PbSn5O6 (P4mm)

The starting structure is that of SnO (P4/nmm), with 1/6 of the Sn replaced by Pb in one ordered arrangement.

rev-vdW-DF2: plane-wave DFT (VASP), gave the structure
PBE0@PBE: hybrid DFT (GPAW), at the rev-vdW-DF2 geometry

Computing times, on virtual CPUs of a shared server
Method | k-points | One run
rev-vdW-DF2 (VASP) | 7×7×2 | not given
PBE0@PBE (GPAW) | 4×4×1 | 3.2 min on 4 CPUs
One run is the wall time to compute the 12-atom cell from scratch, at fixed geometry with those k-points, plus any analysis of its bands, orbitals and charges, which differs between methods.

Spin-orbit coupling is left out of the properties listed below, though the crystal holds Pb.

The crystal is tetragonal (P4mm). Its primitive cell in extended XYZ format, in Å:
12
Lattice="-3.871 0 0 0 -3.871 0 0 0 14.71" pbc="T T T"
O -1.936 0 14.683
O 0 -1.936 14.683
O -1.936 0 4.79
O 0 -1.936 4.79
O -1.936 0 9.876
O 0 -1.936 9.876
Sn 0 0 1.154
Sn -1.936 -1.936 3.674
Sn -1.936 -1.936 8.753
Sn 0 0 11.059
Sn -1.936 -1.936 13.561
Pb 0 0 6.073

Sn has 4 O at 2.23 to 2.27 Å; Pb has 4 O at 2.32 Å.

Property | Method and value
Band gap (eV) | rev-vdW-DF2 gives 0.34, PBE0@PBE gives 1.32
Formation energy (eV/atom) | rev-vdW-DF2 gives −1.415
Volume per atom (Å³) | rev-vdW-DF2 gives 18.37

In rev-vdW-DF2 the gap is indirect; the valence edge is mainly Sn s and O p; the conduction edge is mainly Sn p.